Relaxed structures: Ta2WMo2

Films of Ta2WMo2 with (010) faces were cut to different thicknesses. Each has the bulk's composition, and bare surfaces. Indices refer to the conventional cell of the ordered crystal (Cm). The in-plane lattice was held at the bulk's, and all atoms relaxed.

The (010) surface of Ta2WMo2 (Cm), 4.5 Å film, relaxed in PBE (VASP):
10
Lattice="13.0956 0.0021 0 -0.2307 2.8094 0 0 0 15.2724" pbc="T T F"
Ta 11.719 0.894 6.495
Ta 6.428 1.368 6.526
Mo 8.952 2.529 6.564
W 3.881 0.305 6.694
Mo 1.183 1.933 6.676
Mo 7.846 0.53 8.596
W 10.314 1.71 8.578
Mo 2.519 1.123 8.708
Ta 12.86 2.774 8.746
Ta 5.056 2.297 8.778

The (010) surface of Ta2WMo2 (Cm), 6.8 Å film, relaxed in PBE (VASP):
15
Lattice="13.0956 0.0021 0 -0.2307 2.8094 0 0 0 17.5448" pbc="T T F"
Ta 11.692 0.859 6.5
Ta 6.448 1.409 6.486
W 3.866 0.263 6.591
Mo 1.199 1.958 6.582
Mo 8.949 2.542 6.616
Mo 7.824 0.553 8.772
Mo 2.535 1.114 8.772
W 10.321 1.706 8.772
Ta 5.041 2.271 8.772
Ta -0.206 2.781 8.772
Mo 8.949 2.542 10.928
W 3.866 0.263 10.954
Ta 11.692 0.859 11.045
Mo 1.199 1.958 10.963
Ta 6.448 1.409 11.059

The (010) surface of Ta2WMo2 (Cm), 9.1 Å film, relaxed in PBE (VASP):
20
Lattice="13.0956 0.0021 0 -0.2307 2.8094 0 0 0 19.8172" pbc="T T F"
Ta 11.682 0.872 6.504
Ta 6.449 1.392 6.505
W 3.86 0.263 6.619
Mo 1.204 1.973 6.596
Mo 8.948 2.536 6.584
Mo 7.83 0.553 8.749
W 10.315 1.697 8.742
Mo 2.533 1.123 8.802
Ta 5.036 2.266 8.777
Ta -0.196 2.786 8.754
Ta 11.699 0.862 11.04
Mo 8.966 2.529 11.015
W 3.883 0.291 11.075
Ta 6.467 1.382 11.064
Mo 1.167 1.956 11.068
Mo 7.868 0.57 13.221
Mo 2.516 1.131 13.233
W 10.292 1.669 13.198
Ta 5.019 2.276 13.313
Ta -0.214 2.796 13.312
